Computed properties of Pb2HgS3 (P-3m1)

This crystal was derived from Pb2ZnS3 (P-3m1; itself made from PbS by substitution) by replacing Zn by Hg.

How was it computed?
We optimised the atoms and lattice with plane-wave PBE in GPAW, keeping the symmetry. We then ran the hybrid HSE06 (VASP) on the result. For comparison we relaxed it with the machine-learned potential PET-MAD-S 1.6.

Computing times, on virtual CPUs of a shared server
Method | k-points | One run
PBE (GPAW) | 7×7×1 | 2.6 min on 2 CPUs
rSCAN (VASP) | 7×7×1 | not given
HSE06 (VASP) | 4×4×1 | not given
PET-MAD-S 1.6 | n/a | under 1 s on 1 CPU
One run is the wall time to compute the 12-atom cell from scratch, at fixed geometry with those k-points, plus any analysis of its bands, orbitals and charges, which differs between methods.

A machine-learned potential finds that this structure, once disturbed, distorts and gains at least 34 meV per atom. Spin-orbit coupling is left out of the properties listed below, though the crystal holds Hg and Pb. The formation energy's elemental references include the S8 molecule.

Where are the atoms?
{"space_group": "P-3m1 (No. 164)", "abc_angstrom": [4.151, 4.151, 20.168], "angles": [90, 90, 120], "sites": [["S", "2d", 0.6667, 0.3333, 0.3247], ["S", "2d", 0.3333, 0.6667, 0.1509], ["S", "1a", 0, 0, 0], ["S", "1b", 0, 0, 0.5], ["Hg", "2d", 0.6667, 0.3333, 0.0753], ["Pb", "2d", 0.3333, 0.6667, 0.4121], ["Pb", "2c", 0, 0, 0.2364]]}

Hg has 6 S at 2.84 Å; Pb has 6 S at 2.95 to 2.99 Å.

What does the calculation predict?
Method | Band gap (eV) | Formation energy (eV/atom) | Volume per atom (Å³)
PBE | 0.24 | −0.365 | 25.08
HSE06 | 0.61 | n/a | n/a
PET-MAD-S 1.6 | n/a | −0.491 | 24.82

What is known of its stability?
At 0 K, PET-MAD-S 1.6 finds it unstable against strain.